Relaxed structures: HfTiO4

In HfTiO4, a fraction x of the Hf atoms was replaced by Zr. Every composition used one cell of 12 atoms with 2 of these sites, and the atoms and the lattice relaxed.

HfZrTi2O8 (Pmmm), unstable to distortion according to a learned potential, relaxed in PBE (VASP):
{"group": "Pmmm", "cell": {"a": 3.123, "b": 6.729, "c": 6.764}, "sites": [["Hf", "1h", 0.5, 0.5, 0.5], ["O", "2m", 0, 0.1844, 0], ["O", "2n", 0, 0.2958, 0.5], ["O", "2s", 0.5, 0, 0.3066], ["O", "2t", 0.5, 0.5, 0.1976], ["Ti", "1b", 0.5, 0, 0], ["Ti", "1c", 0, 0, 0.5], ["Zr", "1e", 0, 0.5, 0]]}

ZrTiO4 (Pmmm), unstable to distortion according to a learned potential, relaxed in PBE (VASP):
{"group": "Pmmm", "cell": {"a": 3.134, "b": 6.742, "c": 6.783}, "sites": [["O", "2m", 0, 0.1843, 0], ["O", "2n", 0, 0.294, 0.5], ["O", "2s", 0.5, 0, 0.3066], ["O", "2t", 0.5, 0.5, 0.1961], ["Ti", "1b", 0.5, 0, 0], ["Ti", "1c", 0, 0, 0.5], ["Zr", "1e", 0, 0.5, 0], ["Zr", "1h", 0.5, 0.5, 0.5]]}
